Relaxed structures: BaMnO3

The crystal structure of BaMnO3 was changed from P63cm to P63mc, P63/mmc or R-3m. The composition was held, and the atoms and the lattice relaxed within each structure's symmetry.

BaMnO3 (P63mc), spin-polarized, not the ground state, relaxed in PBEsol (VASP):
{"group": "P6_3mc", "cell": {"a": 5.673, "c": 4.858}, "sites": [["Ba", "2b", "1/3", "2/3", 0.2391], ["Mn", "2a", 0, 0, 0.465], ["O", "6c", 0.1489, 0.2978, 0.714]]}

BaMnO3 (R-3m), spin-polarized, not the ground state, relaxed in PBEsol (VASP):
{"group": "R-3m", "cell": {"a": 5.648, "c": 20.878}, "sites": [["Ba", "3a", 0, 0, 0], ["Ba", "6c", 0, 0, 0.2185], ["Mn", "3b", 0, 0, 0.5], ["Mn", "6c", 0, 0, 0.381], ["O", "9e", 0, 0.5, 0], ["O", "18h", 0.0382, 0.5191, 0.2252]]}
